Tetragonal HoNi4In4Ga4 from first principles

The starting structure is that of EuAg4In8 (I4/mmm), with Eu replaced by Ho, Ag replaced by Ni, and the In on one of its sites replaced by Ga.

Method
VASP relaxed the atoms and the lattice in PBE, with PBE PAW potentials (Ni_pv, Ga_d, In_d, Ho_3), a 520 eV cutoff, Gaussian smearing of 0.1 eV and 6×6×6 k-points along the computed cell's own vectors. The spins are collinear and spin–orbit coupling is left out, so no moment has an orbital part. An atom's moment is the part within a sphere round it, so the atoms' moments needn't add up to the cell's.

Computing times, on virtual CPUs of a shared Intel Xeon server
Method | k-points | Work | Runs | Total CPU time
PBE (VASP) | 6×6×6 | 1 cell of 13 atoms, relaxed | 6 | 7.7 h
A total includes any relaxation, mostly from another method's geometry, and further runs for band edges, spin states, other properties or references, whose cells and meshes can differ.

A machine-learned potential finds that the relaxed structure, once disturbed, distorts and gains about 10 meV per atom or more. The 4f electrons of Ho are frozen in the core, as in Ho³⁺, so no computed moment includes theirs. By Hund's rules the free ion has 10 μB, from spin and orbit together, and a crystal's field can lower that. The PBE formation energy is against the pure elements, each relaxed by the same method, and has no fitted corrections. In a test on known compounds, such values lay typically 0.05 eV per atom from measured enthalpies, and over 0.18 in one case of ten. It doesn't show whether the crystal is stable against other compounds.

Structure
The crystal is tetragonal, I4/mmm (No. 139), with a = 9.010 Å, c = 5.478 Å. These and the sites are of the conventional cell, and the computed one has 13 atoms.

Element | Site | Position | Spin moment in PBE, without the 4f electrons of Ho (μB)
Ni | 8f | 1/4, 1/4, 1/4 | 0.00
Ga | 8i | 0, 0.3306, 0 | 0.00
In | 8j | 0, 0.2320, 1/2 | 0.00
Ho | 2a | 0, 0, 0 | 0.00

Results
Net spin moment of the 13-atom cell, without the 4f electrons of Ho: PBE gives 0.00 μB
Formation energy: PBE gives −0.209 eV/atom
Volume: PBE gives 17.10 Å³ per atom

In PBE the state given has no atom with a moment of 0.1 μB or more, and no gap or one of under 0.1 eV. Its spins started with sizes of 1.5 μB on Ni. The crystal was first relaxed from a start with parallel spins, and two other patterns of signs were then tried at that geometry. Both ended with much the same moments as the first. An order that wasn't tried may lie lower. The relaxation kept the symmetry of the atoms and their starting spins. Any distortions of under 0.02 Å were then averaged out.